Relaxed structures: SrPbZrTiO6

In SrPbZrTiO6, every Ti atom was replaced by Sn or Hf. Each began in the structure of SrPbZrTiO6, and the atoms and the lattice relaxed within its symmetry.

SrPbZrSnO6 (I-4), unstable to distortion according to a learned potential, relaxed in PBE:
{"group": "I-4", "cell": {"a": 5.802, "c": 8.353}, "sites": [["O", "4e", 0, 0, 0.2492], ["O", "8g", 0.1979, 0.7, 0.0028], ["Pb", "2d", 0, 0.5, 0.75], ["Sn", "2a", 0, 0, 0], ["Sr", "2c", 0, 0.5, 0.25], ["Zr", "2b", 0, 0, 0.5]]}

SrPbZrHfO6 (I-4), relaxed in PBE:
{"group": "I-4", "cell": {"a": 5.818, "c": 8.396}, "sites": [["Hf", "2a", 0, 0, 0], ["O", "4e", 0, 0, 0.2494], ["O", "8g", 0.1955, 0.6969, 0.0034], ["Pb", "2d", 0, 0.5, 0.75], ["Sr", "2c", 0, 0.5, 0.25], ["Zr", "2b", 0, 0, 0.5]]}

SrPbZrHfO6 (I-4), held on the lattice of SrPbZrTiO6, relaxed in PBE:
{"group": "I-4", "cell": {"a": 5.703, "c": 8.177}, "sites": [["Hf", "2a", 0, 0, 0], ["O", "4e", 0, 0, 0.2495], ["O", "8g", 0.1908, 0.6922, 0.0041], ["Pb", "2d", 0, 0.5, 0.75], ["Sr", "2c", 0, 0.5, 0.25], ["Zr", "2b", 0, 0, 0.5]]}
